Relaxed structures: ZnHfN2

In ZnHfN2, every Zn atom was replaced by Mg, Mn, Cu or Cd. Each began in the structure of ZnHfN2, and the atoms and the lattice relaxed within its symmetry.

MgHfN2 (P3m1), relaxed in r2SCAN (our DFT code):
{"group": "P3m1", "cell": {"a": 3.25, "c": 5.433}, "sites": [["Hf", "1b", "1/3", "2/3", 0.4518], ["Mg", "1a", 0, 0, 0.0017], ["N", "1a", 0, 0, 0.6303], ["N", "1c", "2/3", "1/3", 0.1959]]}

MgHfN2 (P3m1), relaxed in r2SCAN+rVV10 (our DFT code):
{"group": "P3m1", "cell": {"a": 3.243, "c": 5.424}, "sites": [["Hf", "1b", "1/3", "2/3", 0.4516], ["Mg", "1a", 0, 0, 0.0015], ["N", "1a", 0, 0, 0.6307], ["N", "1c", "2/3", "1/3", 0.1959]]}

MgHfN2 (P3m1), relaxed in HISS (our DFT code):
{"group": "P3m1", "cell": {"a": 3.241, "c": 5.413}, "sites": [["Hf", "1b", "1/3", "2/3", 0.4516], ["Mg", "1a", 0, 0, 0.0013], ["N", "1a", 0, 0, 0.6302], ["N", "1c", "2/3", "1/3", 0.1967]]}

MnHfN2 (P3m1), relaxed in PBEsol (our DFT code):
{"group": "P3m1", "cell": {"a": 3.137, "c": 5.025}, "sites": [["Hf", "1b", "1/3", "2/3", 0.4436], ["Mn", "1a", 0, 0, 0.0186], ["N", "1a", 0, 0, 0.6587], ["N", "1c", "2/3", "1/3", 0.1588]]}

MnHfN2 (P3m1), relaxed in LDA (VASP):
{"group": "P3m1", "cell": {"a": 3.113, "c": 4.983}, "sites": [["Hf", "1b", "1/3", "2/3", 0.443], ["Mn", "1a", 0, 0, 0.0187], ["N", "1a", 0, 0, 0.6586], ["N", "1c", "2/3", "1/3", 0.1594]]}

MnHfN2 (P3m1), relaxed in SCAN+rVV10 (VASP) (doubtful: a missing or small moment may come from starting with too little spin, or none):
{"group": "P3m1", "cell": {"a": 3.15, "c": 5.005}, "sites": [["Hf", "1b", "1/3", "2/3", 0.4429], ["Mn", "1a", 0, 0, 0.0186], ["N", "1a", 0, 0, 0.6554], ["N", "1c", "2/3", "1/3", 0.1627]]}

MnHfN2 (P3m1), relaxed in r2SCAN+rVV10 (our DFT code) (doubtful: a missing or small moment may come from starting with too little spin, or none):
{"group": "P3m1", "cell": {"a": 3.156, "c": 5.027}, "sites": [["Hf", "1b", "1/3", "2/3", 0.4433], ["Mn", "1a", 0, 0, 0.0183], ["N", "1a", 0, 0, 0.6569], ["N", "1c", "2/3", "1/3", 0.1613]]}

MnHfN2 (P3m1), relaxed in HSE06 (our DFT code) (doubtful: a missing or small moment may come from starting with too little spin, or none):
{"group": "P3m1", "cell": {"a": 3.177, "c": 5.028}, "sites": [["Hf", "1b", "1/3", "2/3", 0.4423], ["Mn", "1a", 0, 0, 0.0165], ["N", "1a", 0, 0, 0.6562], ["N", "1c", "2/3", "1/3", 0.1647]]}

CuHfN2 (P3m1), relaxed in r2SCAN (our DFT code):
{"group": "P3m1", "cell": {"a": 3.236, "c": 5.167}, "sites": [["Cu", "1a", 0, 0, 0.0089], ["Hf", "1b", "1/3", "2/3", 0.4471], ["N", "1a", 0, 0, 0.636], ["N", "1c", "2/3", "1/3", 0.1876]]}

CuHfN2 (P3m1), relaxed in PBEsol (our DFT code):
{"group": "P3m1", "cell": {"a": 3.221, "c": 5.119}, "sites": [["Cu", "1a", 0, 0, 0.0113], ["Hf", "1b", "1/3", "2/3", 0.4452], ["N", "1a", 0, 0, 0.6382], ["N", "1c", "2/3", "1/3", 0.185]]}

CuHfN2 (P3m1), relaxed in LDA (VASP):
{"group": "P3m1", "cell": {"a": 3.194, "c": 5.064}, "sites": [["Cu", "1a", 0, 0, 0.0118], ["Hf", "1b", "1/3", "2/3", 0.4444], ["N", "1a", 0, 0, 0.6387], ["N", "1c", "2/3", "1/3", 0.1848]]}

CuHfN2 (P3m1), relaxed in SCAN+rVV10 (VASP):
{"group": "P3m1", "cell": {"a": 3.214, "c": 5.136}, "sites": [["Cu", "1a", 0, 0, 0.0099], ["Hf", "1b", "1/3", "2/3", 0.4474], ["N", "1a", 0, 0, 0.6354], ["N", "1c", "2/3", "1/3", 0.187]]}

CuHfN2 (P3m1), relaxed in r2SCAN+rVV10 (our DFT code):
{"group": "P3m1", "cell": {"a": 3.227, "c": 5.15}, "sites": [["Cu", "1a", 0, 0, 0.0095], ["Hf", "1b", "1/3", "2/3", 0.4468], ["N", "1a", 0, 0, 0.6368], ["N", "1c", "2/3", "1/3", 0.1867]]}

CuHfN2 (P3m1), relaxed in HSE06 (our DFT code):
{"group": "P3m1", "cell": {"a": 3.247, "c": 5.18}, "sites": [["Cu", "1a", 0, 0, 0.0082], ["Hf", "1b", "1/3", "2/3", 0.447], ["N", "1a", 0, 0, 0.6331], ["N", "1c", "2/3", "1/3", 0.1915]]}

CdHfN2 (P3m1), relaxed in r2SCAN+rVV10 (our DFT code):
{"group": "P3m1", "cell": {"a": 3.301, "c": 5.73}, "sites": [["Cd", "1a", 0, 0, 0.9884], ["Hf", "1b", "1/3", "2/3", 0.4483], ["N", "1a", 0, 0, 0.6165], ["N", "1c", "2/3", "1/3", 0.2265]]}

CdHfN2 (P3m1), relaxed in HISS (our DFT code):
{"group": "P3m1", "cell": {"a": 3.302, "c": 5.699}, "sites": [["Cd", "1a", 0, 0, 0.9896], ["Hf", "1b", "1/3", "2/3", 0.4485], ["N", "1a", 0, 0, 0.617], ["N", "1c", "2/3", "1/3", 0.2246]]}

MnHfN2 (P3m1), held on the lattice of ZnHfN2, spin-polarized, relaxed in r2SCAN (our DFT code):
{"group": "P3m1", "cell": {"a": 3.246, "c": 5.281}, "sites": [["Hf", "1b", "1/3", "2/3", 0.4517], ["Mn", "1a", 0, 0, 0.9979], ["N", "1a", 0, 0, 0.6297], ["N", "1c", "2/3", "1/3", 0.2004]]}

MnHfN2 (P3m1), held on the lattice of ZnHfN2, spin-polarized, relaxed in PBEsol (our DFT code):
{"group": "P3m1", "cell": {"a": 3.233, "c": 5.25}, "sites": [["Hf", "1b", "1/3", "2/3", 0.4491], ["Mn", "1a", 0, 0, 0.0083], ["N", "1a", 0, 0, 0.6438], ["N", "1c", "2/3", "1/3", 0.1784]]}

MnHfN2 (P3m1), held on the lattice of ZnHfN2, spin-polarized, relaxed in SCAN+rVV10 (VASP):
{"group": "P3m1", "cell": {"a": 3.227, "c": 5.246}, "sites": [["Hf", "1b", "1/3", "2/3", 0.4519], ["Mn", "1a", 0, 0, 0.9979], ["N", "1a", 0, 0, 0.6291], ["N", "1c", "2/3", "1/3", 0.2008]]}

MnHfN2 (P3m1), held on the lattice of ZnHfN2, spin-polarized, relaxed in r2SCAN+rVV10 (our DFT code):
{"group": "P3m1", "cell": {"a": 3.238, "c": 5.268}, "sites": [["Hf", "1b", "1/3", "2/3", 0.4514], ["Mn", "1a", 0, 0, 0.998], ["N", "1a", 0, 0, 0.6304], ["N", "1c", "2/3", "1/3", 0.1999]]}

MnHfN2 (P3m1), held on the lattice of ZnHfN2, spin-polarized, relaxed in HISS (our DFT code):
{"group": "P3m1", "cell": {"a": 3.238, "c": 5.27}, "sites": [["Hf", "1b", "1/3", "2/3", 0.4515], ["Mn", "1a", 0, 0, 0.9983], ["N", "1a", 0, 0, 0.6273], ["N", "1c", "2/3", "1/3", 0.2026]]}

MnHfN2 (P3m1), held on the lattice of ZnHfN2, spin-polarized, relaxed in HSE06 (our DFT code):
{"group": "P3m1", "cell": {"a": 3.249, "c": 5.296}, "sites": [["Hf", "1b", "1/3", "2/3", 0.4515], ["Mn", "1a", 0, 0, 0.998], ["N", "1a", 0, 0, 0.628], ["N", "1c", "2/3", "1/3", 0.2021]]}
